Relaxed structures: GaTe

The amount of Lu in GaTe was varied, by putting it in place of one Te atom in cells of 32 and 8 atoms. In each cell the atoms and the lattice relaxed.

GaTe (P63/mmc), relaxed in HSE06+D3(BJ) (VASP):
{"group": "P6_3/mmc", "cell": {"a": 4.03, "c": 16.457}, "sites": [["Ga", "4f", "1/3", "2/3", 0.1764], ["Te", "4f", "1/3", "2/3", 0.5999]]}

Lu substituting for Te in GaTe (P63/mmc), 6.25% Lu, relaxed in r2SCAN+D3(BJ) (VASP):
{"group": "P3m1", "cell": {"a": 8.092, "c": 16.532}, "sites": [["Ga", "1a", 0, 0, 0.1751], ["Ga", "1a", 0, 0, 0.3206], ["Ga", "1c", "2/3", "1/3", 0.6727], ["Ga", "1c", "2/3", "1/3", 0.8192], ["Ga", "3d", 0.1388, 0.2777, 0.6715], ["Ga", "3d", 0.1619, 0.3237, 0.8185], ["Ga", "3d", 0.5001, 0.0001, 0.1837], ["Ga", "3d", 0.5061, 0.0122, 0.3314], ["Lu", "1a", 0, 0, 0.5417], ["Te", "1a", 0, 0, 0.9047], ["Te", "1c", "2/3", "1/3", 0.1067], ["Te", "1c", "2/3", "1/3", 0.4148], ["Te", "3d", 0.0017, 0.5009, 0.8937], ["Te", "3d", 0.0066, 0.5033, 0.6046], ["Te", "3d", 0.1632, 0.3264, 0.4061], ["Te", "3d", 0.1692, 0.3383, 0.1052]]}

Lu substituting for Te in GaTe (P63/mmc), 6.25% Lu, relaxed in rev-vdW-DF2 (VASP):
{"group": "P3m1", "cell": {"a": 8.159, "c": 16.505}, "sites": [["Ga", "1a", 0, 0, 0.1734], ["Ga", "1a", 0, 0, 0.3211], ["Ga", "1c", "2/3", "1/3", 0.6719], ["Ga", "1c", "2/3", "1/3", 0.8203], ["Ga", "3d", 0.1377, 0.2753, 0.6711], ["Ga", "3d", 0.162, 0.3239, 0.8201], ["Ga", "3d", 0.5004, 0.0007, 0.1818], ["Ga", "3d", 0.5075, 0.0149, 0.3317], ["Lu", "1a", 0, 0, 0.5392], ["Te", "1a", 0, 0, 0.908], ["Te", "1c", "2/3", "1/3", 0.1026], ["Te", "1c", "2/3", "1/3", 0.419], ["Te", "3d", 0.0012, 0.5006, 0.897], ["Te", "3d", 0.0077, 0.5038, 0.6029], ["Te", "3d", 0.1637, 0.3274, 0.4085], ["Te", "3d", 0.1692, 0.3384, 0.1018]]}

Lu substituting for Te in GaTe (P63/mmc), 6.25% Lu, relaxed in HSE06+D3(BJ) (VASP):
{"group": "P3m1", "cell": {"a": 7.981, "c": 16.177}, "sites": [["Ga", "1a", 0, 0, 0.1711], ["Ga", "1a", 0, 0, 0.3193], ["Ga", "1c", "2/3", "1/3", 0.6716], ["Ga", "1c", "2/3", "1/3", 0.8213], ["Ga", "3d", 0.1367, 0.2734, 0.6727], ["Ga", "3d", 0.1618, 0.3235, 0.8222], ["Ga", "3d", 0.5013, 0.0026, 0.1805], ["Ga", "3d", 0.5088, 0.0176, 0.3311], ["Lu", "1a", 0, 0, 0.5381], ["Te", "1a", 0, 0, 0.9111], ["Te", "1c", "2/3", "1/3", 0.0994], ["Te", "1c", "2/3", "1/3", 0.4207], ["Te", "3d", 0.0011, 0.5005, 0.8992], ["Te", "3d", 0.0094, 0.5047, 0.6032], ["Te", "3d", 0.1643, 0.3285, 0.4066], ["Te", "3d", 0.1698, 0.3395, 0.1003]]}

Lu substituting for Te in GaTe (P63/mmc), 25% Lu, relaxed in r2SCAN+D3(BJ) (VASP):
8
Lattice="3.9717 0 0 -1.9858 3.4396 0 0 0 16.5451" pbc="T T T"
Te 1.986 1.147 1.746
Ga 0 2.293 3.045
Ga 0 2.293 5.528
Te 1.986 1.147 7.107
Lu 0 2.293 9.241
Ga 1.986 1.147 11.101
Ga 1.986 1.147 13.544
Te 0 2.293 14.869

Lu substituting for Te in GaTe (P63/mmc), 25% Lu, relaxed in rev-vdW-DF2 (VASP):
8
Lattice="4.0044 0 0 -2.0022 3.4679 0 0 0 16.6625" pbc="T T T"
Te 2.002 1.156 1.649
Ga 0 2.312 2.982
Ga 0 2.312 5.551
Te 2.002 1.156 7.244
Lu 0 2.312 9.332
Ga 2.002 1.156 11.195
Ga 2.002 1.156 13.671
Te 0 2.312 15.026

Lu substituting for Te in GaTe (P63/mmc), 25% Lu, relaxed in HSE06+D3(BJ) (VASP):
8
Lattice="3.8978 0 0 -1.9489 3.3756 0 0 0 16.3326" pbc="T T T"
Te 1.949 1.125 1.638
Ga 0 2.25 2.952
Ga 0 2.25 5.398
Te 1.949 1.125 6.954
Lu 0 2.25 9.039
Ga 1.949 1.125 11.04
Ga 1.949 1.125 13.481
Te 0 2.25 14.828
